Orthorhombic TiWSi2O8 from first principles

This crystal was modelled from SiO2 (P42/mnm) by replacing 50% of the Si by W in an ordered pattern, then making a 2 + 2 superlattice of W and Ti (001) planes.

Method
The geometry is from r2SCAN (VASP, 520 eV cutoff) under symmetry constraints. Values from PBEsol (VASP) follow a separate relaxation.

Computing times, on virtual CPUs of a shared Intel Xeon server
Method | k-points | One run
r2SCAN (VASP) | 5×5×5 | 5.7 min on 16 CPUs
PBEsol (VASP) | 5×5×5 | 3.7 min on 8 CPUs
MS1 (VASP) | 5×5×5 | 30 min on 4 CPUs
HSE06 (VASP) | 3×3×3 | 53 min on 16 CPUs
One run is the wall time to compute the 24-atom cell from scratch, at fixed geometry with those k-points, plus any analysis of its bands, orbitals and charges, which differs between methods.

r2SCAN tends to overstate a metal's moments. r2SCAN often misses the gap of magnetic compounds like this one. The density of states is a broadened average over interpolated bands, and can be 20% or more from the value at the Fermi level itself. The spins were started parallel, and another order may lie lower.

Properties
Property | Method and value
Formation energy (eV/atom) | r2SCAN gives −2.665, PBEsol gives −2.556
Spin moment per atom (μB) | r2SCAN gives 0.01, PBEsol gives 0.02
Volume per atom (Å³) | r2SCAN gives 9.33, PBEsol gives 9.30
Density of states within 0.4 eV of E_F (states/eV per atom) | r2SCAN gives 0.27, PBEsol gives 0.33

It has no band gap in r2SCAN, and the states at the Fermi level are mainly W d and Ti d. PBEsol+DMFT in the program w2dynamics has no result, as it moved more charge than its fixed density allows.

Stability
At 0 K, the machine-learned potential PET-OMat-S finds it unstable, with imaginary vibration at the zone centre (down to 138i cm⁻¹).

Structure
The crystal is orthorhombic (Pmm2). Its primitive cell in extended XYZ format, in Å:
24
Lattice="0 0 5.9102 6.1706 0 0 0 6.1374 0" pbc="T T T"
O 1.188 3.069 2.751
O 4.276 0 5.772
O 1.194 3.069 0.143
O 4.295 0 3.102
O 4.983 3.069 2.751
O 1.895 0 5.772
O 4.977 3.069 0.143
O 1.875 0 3.102
O 3.085 4.242 1.303
O 0 1.204 4.223
O 0 1.209 1.616
O 3.085 4.264 4.597
O 3.085 1.896 1.303
O 0 4.934 4.223
O 0 4.929 1.616
O 3.085 1.874 4.597
Ti 0 0 0.053
Ti 3.085 0 1.538
W 3.085 3.069 2.987
W 0 3.069 4.471
Si 3.085 3.069 0.036
Si 0 0 2.935
Si 0 3.069 1.477
Si 3.085 0 4.501